Computed properties of SrInP (P-6m2)

SrInP was modelled from SrInAs (P-6m2; itself made from BaSi2 by substitution) by replacing As by P.

We optimised the atoms and lattice with plane-wave PBE in VASP, keeping the symmetry. For comparison we relaxed it with the machine-learned potential PET-OMat-S.

Computing times, on virtual CPUs of a shared server
Method | k-points | One run
PBE (VASP) | 9×9×9 | 36 s on 1 CPU
PET-OMat-S | n/a | under 1 s on 1 CPU
One run is the wall time to compute the 3-atom cell from scratch, at fixed geometry with those k-points, plus any analysis of its bands, orbitals and charges, which differs between methods.

A machine-learned potential finds that this structure, once disturbed, distorts and gains at least 152 meV per atom. The density of states is a broadened average over interpolated bands, and can be 20% or more from the value at the Fermi level itself. The formation energy's elemental references include orthorhombic P. The Fermi velocity is from interpolated bands, which at times puts it 10 to 20% too low.

The crystal is hexagonal (P-6m2). Its primitive cell in extended XYZ format, in Å:
3
Lattice="4.6967 0 0 -2.3484 4.0675 0 0 0 4.3329" pbc="T T T"
P 2.348 1.356 2.166
Sr 0 0 0
In 0 2.712 2.166

At 0 K, local-orbital AM05 in the program SIESTA finds no imaginary vibration at the zone centre, though PET-OMat-S finds it unstable against strain.

Property | PBE | PET-OMat-S
Formation energy (eV/atom) | −0.495 | −0.472
Volume per atom (Å³) | 27.59 | 27.86
Density of states at E_F (states/eV per atom) | 0.41 | n/a
Highest phonon at Γ (cm⁻¹) | n/a | 206
Mean Fermi velocity (10⁵ m/s) | 5.3 | n/a

It has no band gap in PBE.